Zr3Mn2Ga6 (Pmmn)

The starting structure is Materials Project mp-1191025.

VASP relaxed the atoms and the lattice in PBE, with PBE PAW potentials (Mn_pv, Ga_d, Zr_sv), a 520 eV cutoff, Gaussian smearing of 0.1 eV and 5×3×4 k-points along the computed cell's own vectors. The spins are collinear and spin–orbit coupling is left out, so no moment has an orbital part. An atom's moment is the part within a sphere round it, so the atoms' moments needn't add up to the cell's. In a test, such moments on V to Ni lay typically 0.2 to 0.4 μB from measured ordered moments. In a test, a search of spin orders like the one below ended with antiparallel spins for three in four known antiferromagnets, and with parallel ones for seven in eight ferromagnets.

Computing times, on virtual CPUs of a shared Intel Xeon server
Method | k-points | Work | Runs | Total CPU time
PBE (VASP) | 5×3×4 | 1 cell of 22 atoms, relaxed | 4 | 4.6 h
A total includes any relaxation, mostly from another method's geometry, and further runs for band edges, spin states, other properties or references, whose cells and meshes can differ.

The PBE formation energy is against the pure elements, each relaxed by the same method, and has no fitted corrections. In a test on known compounds, such values lay typically 0.05 eV per atom from measured enthalpies, and over 0.18 in one case of ten. It doesn't show whether the crystal is stable against other compounds.

The crystal is orthorhombic (Pmmn). Its 22-atom cell in extended XYZ format, in Å:
22
Lattice="5.427 0 0 0 8.7709 0 0 0 7.7452" pbc="T T T"
Mn 1.357 2.193 3.873
Mn 1.357 6.578 3.873
Mn 4.07 2.193 3.873
Mn 4.07 6.578 3.873
Ga 2.714 1.636 1.834
Ga 2.714 7.135 1.834
Ga 0 2.75 5.911
Ga 0 6.021 5.911
Ga 2.714 4.385 4.888
Ga 0 0 2.857
Ga 0 4.385 3.382
Ga 2.714 0 4.363
Ga 1.409 4.385 7.412
Ga 4.018 4.385 7.412
Ga 1.305 0 0.333
Ga 4.123 0 0.333
Zr 2.714 6.843 6.56
Zr 2.714 1.928 6.56
Zr 0 6.314 1.185
Zr 0 2.457 1.185
Zr 2.714 4.385 2.162
Zr 0 0 5.584

Spin moments in μB, in the same order of atoms:
PBE: 2.34 2.34 2.34 2.34 −0.04 −0.04 −0.04 −0.04 −0.06 −0.06 −0.07 −0.07 0.01 0.01 0.01 0.01 −0.13 −0.13 −0.13 −0.13 −0.17 −0.17

Property | Method and value
Net spin moment of the 22-atom cell | PBE gives 7.73 μB
Formation energy | PBE gives −0.464 eV/atom
Volume | PBE gives 16.76 Å³ per atom

In PBE the state given has parallel spins, and no gap or one of under 0.1 eV. Its spins started with sizes of 4 μB on Mn. The crystal was first relaxed from a start with parallel spins, and two other patterns of signs were then tried at that geometry. The first state is the one given. The nearest other had antiparallel spins that cancel, and lay 22 meV per atom of Mn above it. An order that wasn't tried may lie lower. The relaxation kept the symmetry of the atoms and their starting spins. Any distortions of under 0.02 Å were then averaged out.